Relaxed structures: ZnGa3Al12

One point defect at a time was put into ZnGa3Al12: Al vacancy (site 1 of 5); Al-on-Ga antisite (site 1 of 2); N interstitial. The perfect cell has 32 atoms. Its lattice was held, and the atoms relaxed.

ZnGa3Al12 (P4/mmm), relaxed in r2SCAN:
{"group": "P4/mmm", "cell": {"a": 4.002, "c": 16.014}, "sites": [["Al", "1c", 0.5, 0.5, 0], ["Al", "1d", 0.5, 0.5, 0.5], ["Al", "2h", 0.5, 0.5, 0.2483], ["Al", "4i", 0, 0.5, 0.1219], ["Al", "4i", 0, 0.5, 0.3746], ["Ga", "1b", 0, 0, 0.5], ["Ga", "2g", 0, 0, 0.2493], ["Zn", "1a", 0, 0, 0]]}

ZnGa3Al12 (P4/mmm), relaxed in PBEsol:
{"group": "P4/mmm", "cell": {"a": 4.017, "c": 16.076}, "sites": [["Al", "1c", 0.5, 0.5, 0], ["Al", "1d", 0.5, 0.5, 0.5], ["Al", "2h", 0.5, 0.5, 0.2479], ["Al", "4i", 0, 0.5, 0.1216], ["Al", "4i", 0, 0.5, 0.3743], ["Ga", "1b", 0, 0, 0.5], ["Ga", "2g", 0, 0, 0.2487], ["Zn", "1a", 0, 0, 0]]}

A neutral Al vacancy (site 1 of 5) in ZnGa3Al12 (P4/mmm), 32-atom cell, relaxed in r2SCAN:
{"group": "I4/mmm", "cell": {"a": 5.659, "c": 32.029}, "sites": [["Al", "2b", 0, 0, 0.5], ["Al", "4e", 0, 0, 0.1223], ["Al", "4e", 0, 0, 0.2495], ["Al", "4e", 0, 0, 0.3799], ["Al", "16m", 0.2441, 0.2441, 0.0576], ["Al", "16m", 0.2486, 0.2486, 0.3138], ["Ga", "4d", 0, 0.5, 0.25], ["Ga", "8g", 0, 0.5, 0.123], ["Zn", "4c", 0, 0.5, 0]]}

A neutral Al vacancy (site 1 of 5) in ZnGa3Al12 (P4/mmm), 32-atom cell, relaxed in PBEsol:
{"group": "I4/mmm", "cell": {"a": 5.681, "c": 32.152}, "sites": [["Al", "2b", 0, 0, 0.5], ["Al", "4e", 0, 0, 0.1222], ["Al", "4e", 0, 0, 0.2495], ["Al", "4e", 0, 0, 0.3804], ["Al", "16m", 0.2432, 0.2432, 0.0571], ["Al", "16m", 0.2484, 0.2484, 0.314], ["Ga", "4d", 0, 0.5, 0.25], ["Ga", "8g", 0, 0.5, 0.1225], ["Zn", "4c", 0, 0.5, 0]]}

A neutral Al-on-Ga antisite (site 1 of 2) in ZnGa3Al12 (P4/mmm), 32-atom cell, relaxed in r2SCAN:
{"group": "I4/mmm", "cell": {"a": 5.659, "c": 32.029}, "sites": [["Al", "2a", 0, 0, 0], ["Al", "4c", 0, 0.5, 0], ["Al", "4d", 0, 0.5, 0.25], ["Al", "8g", 0, 0.5, 0.1257], ["Al", "16m", 0.2492, 0.2492, 0.0624], ["Al", "16m", 0.2497, 0.2497, 0.189], ["Ga", "2b", 0, 0, 0.5], ["Ga", "4e", 0, 0, 0.1252], ["Ga", "4e", 0, 0, 0.3747], ["Zn", "4e", 0, 0, 0.2503]]}

A neutral Al-on-Ga antisite (site 1 of 2) in ZnGa3Al12 (P4/mmm), 32-atom cell, relaxed in PBEsol:
{"group": "I4/mmm", "cell": {"a": 5.681, "c": 32.152}, "sites": [["Al", "2a", 0, 0, 0], ["Al", "4c", 0, 0.5, 0], ["Al", "4d", 0, 0.5, 0.25], ["Al", "8g", 0, 0.5, 0.1259], ["Al", "16m", 0.2493, 0.2493, 0.0626], ["Al", "16m", 0.2497, 0.2497, 0.1891], ["Ga", "2b", 0, 0, 0.5], ["Ga", "4e", 0, 0, 0.1254], ["Ga", "4e", 0, 0, 0.3745], ["Zn", "4e", 0, 0, 0.2504]]}

A neutral N interstitial in ZnGa3Al12 (P4/mmm), 32-atom cell, relaxed in r2SCAN:
33
Lattice="-4.0018 4.0018 0 -4.0018 -4.0018 0 4.0018 0 16.0144" pbc="T T T"
Al -3.882 1.991 1.849
Al -3.86 -2.012 1.88
Al -5.881 -0.027 1.862
Al -1.879 0.006 1.864
Al -1.755 -2.017 3.742
Al -1.836 1.988 3.79
Ga -3.84 -0.047 3.998
Ga 0.166 0.016 4
Al -1.893 -0.36 5.939
Al -5.898 0.331 5.949
Al -3.527 1.982 5.885
Al -4.466 -2.016 6.056
N -2.675 -2.013 6.553
Ga -0.195 -0.155 8.101
Ga -4.183 0.161 8.1
Al -2.123 2.015 8.143
Al -2.173 -2.002 8.324
Al -0.177 2.001 10.043
Al -0.107 -1.999 10.14
Al -2.159 0.021 10.073
Al 1.846 -0.017 10.077
Al -2.068 -2.001 12.052
Ga -4.07 -0.034 12.054
Ga -0.068 0.031 12.054
Al -2.058 1.998 12.079
Al -0.016 -2.006 14.023
Al -2.009 -0.006 14.042
Al 1.993 -0.005 14.041
Al 0.012 1.996 14.065
Al -1.954 1.994 15.941
Al -1.939 -2.01 15.962
Zn -3.957 0.002 15.963
Zn 0.046 -0.019 15.963

A neutral N interstitial in ZnGa3Al12 (P4/mmm), 32-atom cell, relaxed in PBEsol:
33
Lattice="-4.0168 4.0168 0 -4.0168 -4.0168 0 4.0168 0 16.0758" pbc="T T T"
Al -3.901 -2.016 1.906
Al -5.931 -0.02 1.884
Al -1.914 0.006 1.885
Al -3.933 2.001 1.866
Al -1.815 -2.016 3.801
Al -1.894 2.001 3.821
Ga -3.901 -0.027 4.032
Ga 0.117 0.012 4.032
Al -3.612 2.001 5.928
Al -4.438 -2.015 6.04
Al -1.935 -0.291 5.989
Al -5.952 0.277 5.99
N -2.637 -2.015 6.542
Ga -0.138 -0.163 8.096
Ga -4.154 0.152 8.096
Al -2.078 2.004 8.139
Al -2.141 -2.014 8.333
Al -2.13 0.016 10.096
Al 1.887 -0.027 10.097
Al -0.143 2.003 10.067
Al -0.071 -2.014 10.162
Al -2.05 -2.014 12.096
Ga -4.063 -0.043 12.096
Ga -0.046 0.032 12.096
Al -2.051 2.002 12.126
Al -0.019 -2.015 14.08
Al -2.017 -0.009 14.102
Al 2 -0.004 14.102
Al 0.011 2.002 14.128
Al -1.96 -2.015 16.038
Zn -3.985 0.01 16.033
Zn 0.032 -0.023 16.033
Al -1.977 2.002 16.008
